Relaxed structures: In5Al3Sb8

One point defect at a time was put into In5Al3Sb8: In vacancy (site 3 of 5); In vacancy (site 4 of 5). The perfect cell has 32 atoms. Its lattice was held, and the atoms relaxed.

In5Al3Sb8 (Pm), relaxed in r2SCAN:
{"group": "Pm", "cell": {"a": 7.846, "b": 4.535, "c": 15.037, "beta": 100.05}, "sites": [["Al", "1a", 0.2498, 0, 0.7497], ["Al", "1a", 0.7497, 0, 0.2493], ["Al", "1b", 0.7497, 0.5, 0.7495], ["In", "1a", 0.5044, 0, 0.5042], ["In", "1a", 0.9974, 0, 0.997], ["In", "1b", 0.2505, 0.5, 0.2499], ["In", "1b", 0.501, 0.5, 0.999], ["In", "1b", 0.9979, 0.5, 0.5025], ["Sb", "1a", 0.0507, 0, 0.1876], ["Sb", "1a", 0.3105, 0, 0.9308], ["Sb", "1a", 0.566, 0, 0.6956], ["Sb", "1a", 0.8104, 0, 0.4307], ["Sb", "1b", 0.064, 0.5, 0.6947], ["Sb", "1b", 0.3133, 0.5, 0.4399], ["Sb", "1b", 0.5753, 0.5, 0.1907], ["Sb", "1b", 0.8094, 0.5, 0.929]]}

In5Al3Sb8 (Pm), relaxed in PBEsol:
{"group": "Pm", "cell": {"a": 7.807, "b": 4.516, "c": 14.957, "beta": 100.09}, "sites": [["Al", "1a", 0.2496, 0, 0.7494], ["Al", "1a", 0.7493, 0, 0.2492], ["Al", "1b", 0.7496, 0.5, 0.7492], ["In", "1a", 0.5045, 0, 0.5042], ["In", "1a", 0.9976, 0, 0.997], ["In", "1b", 0.2505, 0.5, 0.2499], ["In", "1b", 0.501, 0.5, 0.999], ["In", "1b", 0.9979, 0.5, 0.5025], ["Sb", "1a", 0.051, 0, 0.1877], ["Sb", "1a", 0.3106, 0, 0.9309], ["Sb", "1a", 0.5659, 0, 0.6957], ["Sb", "1a", 0.8106, 0, 0.4309], ["Sb", "1b", 0.064, 0.5, 0.6947], ["Sb", "1b", 0.3134, 0.5, 0.4399], ["Sb", "1b", 0.5749, 0.5, 0.1907], ["Sb", "1b", 0.8095, 0.5, 0.9292]]}

In5Al3Sb8 (Pm), relaxed in r2SCAN+rVV10:
{"group": "Pm", "cell": {"a": 7.811, "b": 4.514, "c": 14.971, "beta": 100.05}, "sites": [["Al", "1a", 0.2497, 0, 0.7495], ["Al", "1a", 0.7495, 0, 0.2493], ["Al", "1b", 0.7497, 0.5, 0.7494], ["In", "1a", 0.5045, 0, 0.5042], ["In", "1a", 0.9976, 0, 0.9971], ["In", "1b", 0.2507, 0.5, 0.2498], ["In", "1b", 0.5011, 0.5, 0.9991], ["In", "1b", 0.9979, 0.5, 0.5026], ["Sb", "1a", 0.0508, 0, 0.1877], ["Sb", "1a", 0.3105, 0, 0.9308], ["Sb", "1a", 0.5659, 0, 0.6957], ["Sb", "1a", 0.8105, 0, 0.4307], ["Sb", "1b", 0.064, 0.5, 0.6947], ["Sb", "1b", 0.3132, 0.5, 0.4398], ["Sb", "1b", 0.5753, 0.5, 0.1907], ["Sb", "1b", 0.8094, 0.5, 0.929]]}

A neutral In vacancy (site 3 of 5) in In5Al3Sb8 (Pm), 32-atom cell, relaxed in r2SCAN:
31
Lattice="-7.8463 4.5348 0.0024 -7.8463 -4.5348 0.0024 5.2264 0 14.8051" pbc="T T T"
In -7.88 0 0.01
Sb -3.825 -2.274 2.83
Sb -0.068 0 2.79
Sb -3.825 2.274 2.83
Sb -7.907 0 2.879
Al -2.605 0 3.703
In -6.504 -2.295 3.848
Al -10.462 0 3.784
In -6.504 2.295 3.848
Sb -2.615 0 6.39
Sb -10.704 0 6.462
Sb -6.348 -2.585 6.667
Sb -6.348 2.585 6.667
In -9.118 -2.215 7.362
In -5.295 0 7.378
In -9.118 2.215 7.362
Sb 2.564 0 10.136
Sb -1.339 -2.268 10.236
Sb -1.339 2.268 10.236
Sb -5.244 0 10.251
Al -3.967 -2.301 11.011
Al -0.009 0 11.045
Al -3.967 2.301 11.011
Al -7.869 0 11.063
Sb -3.944 -2.273 13.716
Sb -3.944 2.273 13.716
Sb -7.854 0 13.759
Sb -0.027 0 13.757
In 1.3 -2.263 14.793
In 5.21 0 14.76
In 1.3 2.263 14.793

A neutral In vacancy (site 3 of 5) in In5Al3Sb8 (Pm), 32-atom cell, relaxed in PBEsol:
31
Lattice="-7.8068 4.5162 0.0045 -7.8068 -4.5162 0.0045 5.196 0 14.7226" pbc="T T T"
In -7.84 0 0.024
Sb -3.812 -2.269 2.824
Sb -0.061 0 2.786
Sb -3.812 2.269 2.824
Sb -7.865 0 2.892
Al -2.596 0 3.689
Al -10.418 0 3.799
In -6.471 -2.289 3.866
In -6.471 2.289 3.866
Sb -2.597 0 6.369
Sb -10.73 0 6.473
Sb -6.267 -2.658 6.676
Sb -6.267 2.658 6.676
In -9.052 -2.187 7.309
In -5.29 0 7.324
In -9.052 2.187 7.309
Sb 2.536 0 9.94
Sb -1.34 -2.257 10.169
Sb -5.222 0 10.189
Sb -1.34 2.257 10.169
Al -3.967 -2.316 10.925
Al -3.967 2.316 10.925
Al -7.838 0 10.993
Al 0.003 0 10.961
Sb -3.928 -2.263 13.63
Sb -3.928 2.263 13.63
Sb -7.817 0 13.685
Sb -0.029 0 13.67
In 1.289 -2.251 14.717
In 5.177 0 14.684
In 1.289 2.251 14.717

A neutral In vacancy (site 3 of 5) in In5Al3Sb8 (Pm), 32-atom cell, relaxed in r2SCAN+rVV10:
31
Lattice="-7.8115 4.5143 0.0023 -7.8115 -4.5143 0.0023 5.2032 0 14.7397" pbc="T T T"
In -7.845 0 0.019
Sb -3.811 -2.266 2.82
Sb -0.066 0 2.781
Sb -3.811 2.266 2.82
Sb -7.871 0 2.881
Al -2.595 0 3.688
In -6.474 -2.287 3.847
Al -10.421 0 3.781
In -6.474 2.287 3.847
Sb -2.601 0 6.366
Sb -10.694 0 6.453
Sb -6.297 -2.611 6.657
Sb -6.297 2.611 6.657
In -9.068 -2.196 7.322
In -5.28 0 7.337
In -9.068 2.196 7.322
Sb 2.548 0 10.039
Sb -1.334 -2.257 10.185
Sb -5.221 0 10.201
Sb -1.334 2.257 10.185
Al -3.955 -2.299 10.95
Al -7.835 0 11.008
Al -0.004 0 10.985
Al -3.955 2.299 10.95
Sb -3.927 -2.262 13.651
Sb -7.818 0 13.697
Sb -0.028 0 13.691
Sb -3.927 2.262 13.651
In 1.294 -2.251 14.73
In 5.187 0 14.698
In 1.294 2.251 14.73

A neutral In vacancy (site 4 of 5) in In5Al3Sb8 (Pm), 32-atom cell, relaxed in r2SCAN:
31
Lattice="-7.8463 4.5348 0.0024 -7.8463 -4.5348 0.0024 5.2264 0 14.8051" pbc="T T T"
Sb -3.777 -2.267 2.566
Sb -7.927 -0.02 2.745
Sb -0.081 0.02 2.743
Sb -3.803 2.267 2.787
In -6.411 -2.267 3.618
Al -2.632 -0.053 3.639
Al -10.479 0.053 3.641
In -6.518 2.267 3.651
Sb -10.455 -0.004 6.359
Sb -2.609 0.004 6.357
Sb -6.546 -2.267 6.469
Sb -6.536 2.267 6.483
In -5.207 -4.529 7.478
In -1.333 -2.267 7.455
In -5.207 -0.006 7.478
In -1.335 2.267 7.505
Sb -1.32 -2.267 10.301
Sb -5.244 0.003 10.318
Sb 2.603 -0.003 10.316
Sb -1.337 2.267 10.374
Al -3.936 -2.267 11.121
Al -7.856 0.013 11.202
Al -0.009 -0.013 11.199
Al -3.969 2.267 11.215
Sb -3.937 -2.267 13.785
Sb 0.126 -0.246 13.879
Sb -7.72 0.246 13.881
Sb -4.267 2.267 13.886
In -2.609 0.068 14.699
In 1.231 2.267 14.723
In -2.609 4.466 14.699

A neutral In vacancy (site 4 of 5) in In5Al3Sb8 (Pm), 32-atom cell, relaxed in PBEsol:
31
Lattice="-7.8068 4.5162 0.0045 -7.8068 -4.5162 0.0045 5.196 0 14.7226" pbc="T T T"
Sb -3.757 -2.258 2.426
Sb -7.886 -0.026 2.72
Sb -0.079 0.026 2.715
Sb -3.78 2.258 2.759
In -6.351 -2.258 3.581
Al -2.633 -0.073 3.596
Al -10.44 0.073 3.601
In -6.485 2.258 3.622
Sb -10.404 -0.003 6.317
Sb -2.597 0.003 6.312
Sb -6.518 -2.258 6.423
Sb -6.504 2.258 6.445
In -5.182 -4.508 7.443
In -1.33 -2.258 7.42
In -5.182 -0.008 7.443
In -1.334 2.258 7.477
Sb -1.313 -2.258 10.254
Sb -5.223 0.006 10.272
Sb 2.584 -0.006 10.268
Sb -1.335 2.258 10.346
Al -3.921 -2.258 11.066
Al -7.818 0.017 11.173
Al -0.011 -0.017 11.169
Al -3.959 2.258 11.189
Sb -3.92 -2.258 13.726
Sb 0.17 -0.32 13.846
Sb -7.637 0.32 13.85
Sb -4.348 2.258 13.861
In -2.585 0.093 14.601
In 1.193 2.258 14.623
In -2.585 4.423 14.601

A neutral In vacancy (site 4 of 5) in In5Al3Sb8 (Pm), 32-atom cell, relaxed in r2SCAN+rVV10:
31
Lattice="-7.8115 4.5143 0.0023 -7.8115 -4.5143 0.0023 5.2032 0 14.7397" pbc="T T T"
Sb -3.759 -2.257 2.506
Sb -7.891 -0.023 2.728
Sb -0.079 0.023 2.726
Sb -3.785 2.257 2.769
In -6.37 -2.257 3.594
Al -2.625 -0.059 3.613
Al -10.437 0.059 3.615
In -6.489 2.257 3.63
Sb -10.409 -0.003 6.326
Sb -2.598 0.003 6.323
Sb -6.521 -2.257 6.435
Sb -6.507 2.257 6.451
In -5.184 -4.507 7.446
In -1.328 -2.257 7.425
In -5.184 -0.007 7.446
In -1.333 2.257 7.48
Sb -1.314 -2.257 10.258
Sb -5.222 0.004 10.274
Sb 2.59 -0.004 10.272
Sb -1.332 2.257 10.343
Al -3.92 -2.257 11.073
Al -7.819 0.016 11.165
Al -0.008 -0.016 11.162
Al -3.956 2.257 11.177
Sb -3.919 -2.257 13.73
Sb 0.147 -0.28 13.837
Sb -7.664 0.28 13.84
Sb -4.288 2.257 13.845
In -2.59 0.078 14.627
In -2.59 4.437 14.627
In 1.215 2.257 14.651
